Relaxed structures: In2GaN3

One point defect at a time was put into In2GaN3: N vacancy (site 1 of 3); In vacancy (site 2 of 3). The perfect cell has 48 atoms. Its lattice was held, and the atoms relaxed.

In2GaN3 (P-4m2), relaxed in r2SCAN:
{"group": "P-4m2", "cell": {"a": 3.402, "c": 14.604}, "sites": [["Ga", "2e", 0, 0, 0.1604], ["In", "1b", 0.5, 0.5, 0], ["In", "1d", 0, 0, 0.5], ["In", "2f", 0.5, 0.5, 0.3208], ["N", "2g", 0, 0.5, 0.09], ["N", "2g", 0, 0.5, 0.4104], ["N", "2g", 0, 0.5, 0.7692]]}

In2GaN3 (P-4m2), relaxed in r2SCAN+D4:
{"group": "P-4m2", "cell": {"a": 3.392, "c": 14.564}, "sites": [["Ga", "2f", 0.5, 0.5, 0.1603], ["In", "1a", 0, 0, 0], ["In", "1c", 0.5, 0.5, 0.5], ["In", "2e", 0, 0, 0.3207], ["N", "2g", 0, 0.5, 0.2306], ["N", "2g", 0, 0.5, 0.5897], ["N", "2g", 0, 0.5, 0.91]]}

A neutral N vacancy (site 1 of 3) in In2GaN3 (P-4m2), 48-atom cell, relaxed in r2SCAN:
{"group": "Imm2", "cell": {"a": 6.804, "b": 6.804, "c": 29.209}, "sites": [["Ga", "4d", 0, 0.2495, 0.1696], ["Ga", "4d", 0, 0.2498, 0.8314], ["Ga", "4d", 0, 0.2512, 0.6695], ["Ga", "4d", 0, 0.268, 0.3295], ["In", "4c", 0.2319, 0, 0.4081], ["In", "4c", 0.2473, 0, 0.9118], ["In", "4c", 0.2488, 0, 0.0889], ["In", "4c", 0.249, 0, 0.25], ["In", "4c", 0.2493, 0, 0.7497], ["In", "4c", 0.2499, 0, 0.5896], ["In", "4d", 0, 0.2494, 0.5], ["In", "4d", 0, 0.2535, 0.9993], ["N", "2a", 0, 0, 0.0435], ["N", "2a", 0, 0, 0.2052], ["N", "2a", 0, 0, 0.5449], ["N", "2a", 0, 0, 0.7052], ["N", "2a", 0, 0, 0.8657], ["N", "2b", 0, 0.5, 0.045], ["N", "2b", 0, 0.5, 0.2053], ["N", "2b", 0, 0.5, 0.3672], ["N", "2b", 0, 0.5, 0.5446], ["N", "2b", 0, 0.5, 0.7056], ["N", "2b", 0, 0.5, 0.8661], ["N", "8e", 0.2482, 0.2492, 0.296], ["N", "8e", 0.2489, 0.2458, 0.4545], ["N", "8e", 0.2499, 0.2493, 0.1347]]}

A neutral N vacancy (site 1 of 3) in In2GaN3 (P-4m2), 48-atom cell, relaxed in PBEsol:
{"group": "Imm2", "cell": {"a": 6.794, "b": 6.794, "c": 29.152}, "sites": [["Ga", "4d", 0, 0.2495, 0.1695], ["Ga", "4d", 0, 0.2499, 0.8315], ["Ga", "4d", 0, 0.2512, 0.6695], ["Ga", "4d", 0, 0.2674, 0.3296], ["In", "4c", 0.2317, 0, 0.4081], ["In", "4c", 0.2473, 0, 0.9119], ["In", "4c", 0.2487, 0, 0.0888], ["In", "4c", 0.249, 0, 0.25], ["In", "4c", 0.2495, 0, 0.7498], ["In", "4c", 0.2499, 0, 0.5894], ["In", "4d", 0, 0.2495, 0.5], ["In", "4d", 0, 0.2536, 0.9993], ["N", "2a", 0, 0, 0.0434], ["N", "2a", 0, 0, 0.2052], ["N", "2a", 0, 0, 0.5449], ["N", "2a", 0, 0, 0.7053], ["N", "2a", 0, 0, 0.8659], ["N", "2b", 0, 0.5, 0.0449], ["N", "2b", 0, 0.5, 0.2053], ["N", "2b", 0, 0.5, 0.3674], ["N", "2b", 0, 0.5, 0.5446], ["N", "2b", 0, 0.5, 0.7056], ["N", "2b", 0, 0.5, 0.8663], ["N", "8e", 0.2484, 0.2489, 0.296], ["N", "8e", 0.2488, 0.2457, 0.4546], ["N", "8e", 0.2499, 0.2493, 0.1346]]}

A neutral N vacancy (site 1 of 3) in In2GaN3 (P-4m2), 48-atom cell, relaxed in r2SCAN+D4:
{"group": "Imm2", "cell": {"a": 6.783, "b": 6.783, "c": 29.128}, "sites": [["Ga", "4d", 0, 0.2495, 0.1696], ["Ga", "4d", 0, 0.2498, 0.8314], ["Ga", "4d", 0, 0.2512, 0.6696], ["Ga", "4d", 0, 0.2671, 0.3297], ["In", "4c", 0.2313, 0, 0.4078], ["In", "4c", 0.2472, 0, 0.9118], ["In", "4c", 0.2487, 0, 0.089], ["In", "4c", 0.249, 0, 0.25], ["In", "4c", 0.2494, 0, 0.7498], ["In", "4c", 0.2499, 0, 0.5896], ["In", "4d", 0, 0.2494, 0.5], ["In", "4d", 0, 0.2537, 0.9992], ["N", "2a", 0, 0, 0.0435], ["N", "2a", 0, 0, 0.2052], ["N", "2a", 0, 0, 0.545], ["N", "2a", 0, 0, 0.7052], ["N", "2a", 0, 0, 0.8656], ["N", "2b", 0, 0.5, 0.045], ["N", "2b", 0, 0.5, 0.2054], ["N", "2b", 0, 0.5, 0.3672], ["N", "2b", 0, 0.5, 0.5446], ["N", "2b", 0, 0.5, 0.7057], ["N", "2b", 0, 0.5, 0.8661], ["N", "8e", 0.2481, 0.249, 0.2961], ["N", "8e", 0.2488, 0.2454, 0.4544], ["N", "8e", 0.2499, 0.2493, 0.1348]]}

A neutral In vacancy (site 2 of 3) in In2GaN3 (P-4m2), 48-atom cell, spin-polarized, relaxed in r2SCAN:
{"group": "Imm2", "cell": {"a": 6.804, "b": 6.804, "c": 29.209}, "sites": [["Ga", "8e", 0.2488, 0.2551, 0.0796], ["Ga", "8e", 0.2499, 0.2501, 0.4197], ["In", "2a", 0, 0, 0.3395], ["In", "2a", 0, 0, 0.4992], ["In", "2a", 0, 0, 0.6609], ["In", "2a", 0, 0, 0.8406], ["In", "2a", 0, 0, 0.9999], ["In", "2b", 0, 0.5, 0.1592], ["In", "2b", 0, 0.5, 0.3395], ["In", "2b", 0, 0.5, 0.4996], ["In", "2b", 0, 0.5, 0.6635], ["In", "2b", 0, 0.5, 0.8396], ["In", "2b", 0, 0.5, 0.9994], ["In", "8e", 0.2487, 0.2513, 0.2505], ["N", "4c", 0.2244, 0.5, 0.6107], ["N", "4c", 0.2472, 0, 0.7961], ["N", "4c", 0.2481, 0, 0.6149], ["N", "4c", 0.2496, 0, 0.955], ["N", "4c", 0.2496, 0.5, 0.795], ["N", "4c", 0.25, 0, 0.455], ["N", "4d", 0, 0.2479, 0.7059], ["N", "4d", 0, 0.2496, 0.5444], ["N", "4d", 0, 0.2498, 0.3849], ["N", "4d", 0, 0.2508, 0.0448], ["N", "4d", 0, 0.2514, 0.8852], ["N", "4d", 0, 0.2703, 0.2077]]}

A neutral In vacancy (site 2 of 3) in In2GaN3 (P-4m2), 48-atom cell, spin-polarized, relaxed in PBEsol:
{"group": "Imm2", "cell": {"a": 6.794, "b": 6.794, "c": 29.152}, "sites": [["Ga", "8e", 0.249, 0.2523, 0.08], ["Ga", "8e", 0.2498, 0.2502, 0.4197], ["In", "2a", 0, 0, 0.0001], ["In", "2a", 0, 0, 0.3394], ["In", "2a", 0, 0, 0.4992], ["In", "2a", 0, 0, 0.6609], ["In", "2a", 0, 0, 0.8404], ["In", "2b", 0, 0.5, 0.159], ["In", "2b", 0, 0.5, 0.3394], ["In", "2b", 0, 0.5, 0.4998], ["In", "2b", 0, 0.5, 0.6625], ["In", "2b", 0, 0.5, 0.8395], ["In", "2b", 0, 0.5, 0.9998], ["In", "8e", 0.2496, 0.2508, 0.2503], ["N", "4c", 0.2268, 0.5, 0.6114], ["N", "4c", 0.2474, 0, 0.7959], ["N", "4c", 0.2481, 0, 0.615], ["N", "4c", 0.2496, 0.5, 0.7949], ["N", "4c", 0.2496, 0.5, 0.9549], ["N", "4c", 0.2497, 0, 0.955], ["N", "4d", 0, 0.2485, 0.7058], ["N", "4d", 0, 0.2489, 0.5442], ["N", "4d", 0, 0.2498, 0.3846], ["N", "4d", 0, 0.2505, 0.0448], ["N", "4d", 0, 0.2512, 0.8849], ["N", "4d", 0, 0.2721, 0.2082]]}

A neutral In vacancy (site 2 of 3) in In2GaN3 (P-4m2), 48-atom cell, spin-polarized, relaxed in r2SCAN+D4:
{"group": "Imm2", "cell": {"a": 6.783, "b": 6.783, "c": 29.128}, "sites": [["Ga", "8e", 0.2485, 0.2549, 0.0797], ["Ga", "8e", 0.2498, 0.2501, 0.4197], ["In", "2a", 0, 0, 0.3396], ["In", "2a", 0, 0, 0.4993], ["In", "2a", 0, 0, 0.6609], ["In", "2a", 0, 0, 0.8405], ["In", "2a", 0, 0, 0.9999], ["In", "2b", 0, 0.5, 0.1591], ["In", "2b", 0, 0.5, 0.3395], ["In", "2b", 0, 0.5, 0.4996], ["In", "2b", 0, 0.5, 0.6634], ["In", "2b", 0, 0.5, 0.8396], ["In", "2b", 0, 0.5, 0.9994], ["In", "8e", 0.2485, 0.251, 0.2504], ["N", "4c", 0.2254, 0.5, 0.6109], ["N", "4c", 0.2475, 0, 0.796], ["N", "4c", 0.2481, 0, 0.6149], ["N", "4c", 0.2497, 0, 0.955], ["N", "4c", 0.2497, 0.5, 0.795], ["N", "4c", 0.2499, 0, 0.455], ["N", "4d", 0, 0.2478, 0.7059], ["N", "4d", 0, 0.2498, 0.5445], ["N", "4d", 0, 0.2498, 0.3849], ["N", "4d", 0, 0.2507, 0.0448], ["N", "4d", 0, 0.2513, 0.8852], ["N", "4d", 0, 0.2687, 0.2074]]}
